Relaxed structures: TaNb2N3

Biaxial strain was applied to TaNb2N3 in the (001) plane. Positive strain is tensile. Indices refer to the conventional cell of the ordered crystal (Cm). On the hexagonal axes of the simpler crystal in which Nb and Ta aren't told apart, (001) is of the type {10-11}. The atoms and the rest of the lattice relaxed, so that the only stress is the imposed one.

TaNb2N3 (Cm), -0.8% biaxial strain in the (001) plane, relaxed in r2SCAN (VASP):
{"group": "Cm", "cell": {"a": 7.638, "b": 2.925, "c": 5.889, "beta": 101.98}, "sites": [["N", "2a", 0.1105, 0, 0.7769], ["N", "2a", 0.2784, 0.5, 0.4473], ["N", "2a", 0.4446, 0, 0.109], ["Nb", "2a", 0.0555, 0, 0.3879], ["Nb", "2a", 0.2226, 0.5, 0.0559], ["Ta", "2a", 0.3885, 0, 0.7229]]}

TaNb2N3 (Cm), -0.8% biaxial strain in the (001) plane, relaxed in PBEsol (VASP):
{"group": "Cm", "cell": {"a": 7.59, "b": 2.908, "c": 5.853, "beta": 102.02}, "sites": [["N", "2a", 0.1107, 0, 0.7771], ["N", "2a", 0.2782, 0.5, 0.4466], ["N", "2a", 0.4447, 0, 0.1094], ["Nb", "2a", 0.0555, 0, 0.3879], ["Nb", "2a", 0.2225, 0.5, 0.0561], ["Ta", "2a", 0.3885, 0, 0.7229]]}

TaNb2N3 (Cm), -1.6% biaxial strain in the (001) plane, relaxed in r2SCAN (VASP):
{"group": "Cm", "cell": {"a": 7.577, "b": 2.901, "c": 5.914, "beta": 101.84}, "sites": [["N", "2a", 0.1105, 0, 0.7769], ["N", "2a", 0.2784, 0.5, 0.4473], ["N", "2a", 0.4447, 0, 0.109], ["Nb", "2a", 0.0554, 0, 0.3879], ["Nb", "2a", 0.2225, 0.5, 0.0559], ["Ta", "2a", 0.3884, 0, 0.7229]]}

TaNb2N3 (Cm), -1.6% biaxial strain in the (001) plane, relaxed in PBEsol (VASP):
{"group": "Cm", "cell": {"a": 7.529, "b": 2.884, "c": 5.879, "beta": 101.88}, "sites": [["N", "2a", 0.1108, 0, 0.777], ["N", "2a", 0.2782, 0.5, 0.4466], ["N", "2a", 0.4448, 0, 0.1093], ["Nb", "2a", 0.0554, 0, 0.3879], ["Nb", "2a", 0.2224, 0.5, 0.0561], ["Ta", "2a", 0.3884, 0, 0.723]]}

TaNb2N3 (Cm), -2.4% biaxial strain in the (001) plane, relaxed in r2SCAN (VASP):
{"group": "Cm", "cell": {"a": 7.515, "b": 2.878, "c": 5.941, "beta": 101.69}, "sites": [["N", "2a", 0.1107, 0, 0.7769], ["N", "2a", 0.2785, 0.5, 0.4474], ["N", "2a", 0.4448, 0, 0.1091], ["Nb", "2a", 0.0554, 0, 0.3878], ["Nb", "2a", 0.2224, 0.5, 0.0558], ["Ta", "2a", 0.3883, 0, 0.7228]]}

TaNb2N3 (Cm), -2.4% biaxial strain in the (001) plane, relaxed in PBEsol (VASP):
{"group": "Cm", "cell": {"a": 7.467, "b": 2.861, "c": 5.905, "beta": 101.75}, "sites": [["N", "2a", 0.1109, 0, 0.777], ["N", "2a", 0.2783, 0.5, 0.4467], ["N", "2a", 0.4449, 0, 0.1094], ["Nb", "2a", 0.0553, 0, 0.3879], ["Nb", "2a", 0.2223, 0.5, 0.0561], ["Ta", "2a", 0.3883, 0, 0.7229]]}

TaNb2N3 (Cm), -2.4% biaxial strain in the (001) plane, other dimensions held, relaxed in r2SCAN (VASP):
{"group": "Cm", "cell": {"a": 7.515, "b": 2.878, "c": 5.858, "beta": 101.84}, "sites": [["N", "2a", 0.1106, 0, 0.7769], ["N", "2a", 0.2783, 0.5, 0.447], ["N", "2a", 0.4447, 0, 0.1091], ["Nb", "2a", 0.0554, 0, 0.3879], ["Nb", "2a", 0.2225, 0.5, 0.0561], ["Ta", "2a", 0.3884, 0, 0.723]]}

TaNb2N3 (Cm), -2.4% biaxial strain in the (001) plane, other dimensions held, relaxed in PBEsol (VASP):
{"group": "Cm", "cell": {"a": 7.467, "b": 2.861, "c": 5.822, "beta": 101.87}, "sites": [["N", "2a", 0.1109, 0, 0.777], ["N", "2a", 0.2782, 0.5, 0.4463], ["N", "2a", 0.4448, 0, 0.1094], ["Nb", "2a", 0.0554, 0, 0.388], ["Nb", "2a", 0.2224, 0.5, 0.0563], ["Ta", "2a", 0.3884, 0, 0.723]]}
